Relaxed structures: Ta2W

Films of Ta2W with (001) faces were cut to different thicknesses. Each has the bulk's composition, and bare surfaces. The in-plane lattice was held at the bulk's, and all atoms relaxed.

Ta2W (I4/mmm), relaxed in r2SCAN:
{"group": "I4/mmm", "cell": {"a": 3.243, "c": 9.825}, "sites": [["Ta", "4e", 0, 0, 0.3395], ["W", "2a", 0, 0, 0]]}

Ta2W (I4/mmm), relaxed in r2SCAN+SOC:
{"group": "I4/mmm", "cell": {"a": 3.243, "c": 9.827}, "sites": [["Ta", "4e", 0, 0, 0.3396], ["W", "2a", 0, 0, 0]]}

The (001) surface of Ta2W (I4/mmm), 4.9 Å film, relaxed in r2SCAN:
3
Lattice="3.2432 0 0 0 3.2432 0 0 0 16.149" pbc="T T F"
Ta 0 0 6.663
W 1.622 1.622 8.075
Ta 0 0 9.486

The (001) surface of Ta2W (I4/mmm), 4.9 Å film, relaxed in PBEsol:
3
Lattice="3.2219 0 0 0 3.2219 0 0 0 16.149" pbc="T T F"
Ta 0 0 6.659
W 1.611 1.611 8.075
Ta 0 0 9.49

The (001) surface of Ta2W (I4/mmm), 4.9 Å film, relaxed in r2SCAN+SOC:
3
Lattice="3.2433 0 0 0 3.2433 0 0 0 16.149" pbc="T T F"
Ta 0 0 6.658
W 1.622 1.622 8.075
Ta 0 0 9.491

The (001) surface of Ta2W (I4/mmm), 9.8 Å film, relaxed in r2SCAN:
6
Lattice="3.2432 0 0 0 3.2432 0 0 0 21.032" pbc="T T F"
Ta 0 0 6.596
W 1.622 1.622 8.019
Ta 0 0 9.603
Ta 1.622 1.622 11.429
W 0 0 13.013
Ta 1.622 1.622 14.436

The (001) surface of Ta2W (I4/mmm), 9.8 Å film, relaxed in PBEsol:
6
Lattice="3.2219 0 0 0 3.2219 0 0 0 21.032" pbc="T T F"
Ta 0 0 6.604
W 1.611 1.611 8.035
Ta 0 0 9.607
Ta 1.611 1.611 11.425
W 0 0 12.997
Ta 1.611 1.611 14.428

The (001) surface of Ta2W (I4/mmm), 9.8 Å film, relaxed in r2SCAN+SOC:
6
Lattice="3.2433 0 0 0 3.2433 0 0 0 21.032" pbc="T T F"
Ta 0 0 6.593
W 1.622 1.622 8.022
Ta 0 0 9.606
Ta 1.622 1.622 11.426
W 0 0 13.01
Ta 1.622 1.622 14.439

The (001) surface of Ta2W (I4/mmm), 14.6 Å film, relaxed in r2SCAN:
9
Lattice="3.2432 0 0 0 3.2432 0 0 0 25.915" pbc="T T F"
Ta 0 0 6.589
W 1.622 1.622 8.005
Ta 0 0 9.619
Ta 1.622 1.622 11.387
W 0 0 12.957
Ta 1.622 1.622 14.528
Ta 0 0 16.296
W 1.622 1.622 17.91
Ta 0 0 19.326

The (001) surface of Ta2W (I4/mmm), 14.6 Å film, relaxed in PBEsol:
9
Lattice="3.2219 0 0 0 3.2219 0 0 0 25.915" pbc="T T F"
Ta 0 0 6.61
W 1.611 1.611 8.035
Ta 0 0 9.638
Ta 1.611 1.611 11.393
W 0 0 12.957
Ta 1.611 1.611 14.522
Ta 0 0 16.277
W 1.611 1.611 17.88
Ta 0 0 19.305

The (001) surface of Ta2W (I4/mmm), 14.6 Å film, relaxed in r2SCAN+SOC:
9
Lattice="3.2433 0 0 0 3.2433 0 0 0 25.915" pbc="T T F"
Ta 0 0 6.583
W 1.622 1.622 8.005
Ta 0 0 9.616
Ta 1.622 1.622 11.386
W 0 0 12.957
Ta 1.622 1.622 14.529
Ta 0 0 16.299
W 1.622 1.622 17.91
Ta 0 0 19.332

The (001) surface of Ta2W (I4/mmm), 19.5 Å film, relaxed in r2SCAN:
12
Lattice="3.2432 0 0 0 3.2432 0 0 0 30.798" pbc="T T F"
Ta 0 0 6.562
W 1.622 1.622 7.978
Ta 0 0 9.59
Ta 1.622 1.622 11.369
W 0 0 12.932
Ta 1.622 1.622 14.517
Ta 0 0 16.281
W 1.622 1.622 17.866
Ta 0 0 19.429
Ta 1.622 1.622 21.208
W 0 0 22.82
Ta 1.622 1.622 24.236

The (001) surface of Ta2W (I4/mmm), 19.5 Å film, relaxed in PBEsol:
12
Lattice="3.2219 0 0 0 3.2219 0 0 0 30.798" pbc="T T F"
Ta 0 0 6.607
W 1.611 1.611 8.032
Ta 0 0 9.636
Ta 1.611 1.611 11.392
W 0 0 12.952
Ta 1.611 1.611 14.53
Ta 0 0 16.268
W 1.611 1.611 17.846
Ta 0 0 19.406
Ta 1.611 1.611 21.162
W 0 0 22.766
Ta 1.611 1.611 24.191

The (001) surface of Ta2W (I4/mmm), 19.5 Å film, relaxed in r2SCAN+SOC:
12
Lattice="3.2433 0 0 0 3.2433 0 0 0 30.798" pbc="T T F"
Ta 0 0 6.555
W 1.622 1.622 7.977
Ta 0 0 9.587
Ta 1.622 1.622 11.365
W 0 0 12.93
Ta 1.622 1.622 14.515
Ta 0 0 16.282
W 1.622 1.622 17.868
Ta 0 0 19.433
Ta 1.622 1.622 21.211
W 0 0 22.821
Ta 1.622 1.622 24.243
